Orthorhombic Ba2TiMn3As4O2 from first principles

This crystal was modelled from BaTi2As2O (P4/mmm) by replacing 75% of the Ti by Mn in an ordered pattern.

How was it computed?
Structure relaxed by PBEsol in a DFT program.

Computing times, on virtual CPUs of a shared AMD EPYC server
Method | k-points | One run
PBEsol | 6×6×6 | 2.3 min on 1 CPU
PBEsol+DMFT (w2dynamics) | 6×6×6 | not given
One run is the wall time to compute the 12-atom cell from scratch, at fixed geometry with those k-points, plus any analysis of its bands, orbitals and charges, which differs between methods. DMFT's k-points and times are for primitive cells, which can have fewer atoms, and one run covers its bands and all the iterations of its loop.

The formation energy's elemental references include antiferromagnetic fcc Mn. The density of states is a broadened average over interpolated bands, and can be 20% or more from the value at the Fermi level itself. Bulk Ba2TiMn3As4O2 was computed with parallel spins. At its relaxed geometry under PBEsol, the lower of two antiparallel starts ends about 15 meV per magnetic atom lower, so the moment, gap and stability given are not the ground state's.

Where are the atoms?
The crystal is orthorhombic (Fmmm). Its primitive cell in POSCAR format:
Ba2TiMn3As4O2
1.0
-3.901 4.0426 0
-3.901 -4.0426 0
3.901 0 6.8603
O Mn Ti As Ba
2 3 1 4 2
Direct
0.2471 0.2471 0.5
0.7529 0.7529 0.5
0.5 0 0.5
0 0.5 0.5
0 0 0.5
0.5 0.5 0.5
0.1266 0.6326 0.2592
0.6326 0.1266 0.2592
0.3674 0.8734 0.7408
0.8734 0.3674 0.7408
0 0 0
0.5 0.5 0

What does the calculation predict?
Formation energy (eV/atom): PBEsol gives −1.117
Spin moment per atom (μB): PBEsol gives 0.74
Volume per atom (Å³): PBEsol gives 18.03
Bulk modulus (GPa): PBEsol gives 75
Density of states within 0.4 eV of E_F (states/eV per atom): PBEsol gives 0.56

It has no band gap in PBEsol. r2SCAN in a DFT program has no result, as it relaxes the crystal to another structure. The hybrid HSE06 in a DFT program has no result, as it relaxes the crystal to another structure. Dynamical mean-field theory (PBEsol+DMFT in w2dynamics; U = 6.8 eV and J = 0.76 eV on Mn d; U = 4.6 eV and J = 0.57 eV on Ti d; a static U of 2 eV on As p and 8 eV on O p) describes the paramagnet at 600 K. Such results depend on U and J, and some true Mott insulators stay metals. The paramagnet is a bad metal, in which d electrons of Mn scatter too strongly to form quasiparticles, so it has no mass enhancement. It has unscreened d moments of up to 3.6 μB.

What is known of its stability?
At 0 K, PBEsol finds no imaginary vibration at the zone centre. Its PBEsol energy of mixing from BaTi2As2O and BaMn2As2O in the P4/mmm structure is −10 meV/atom.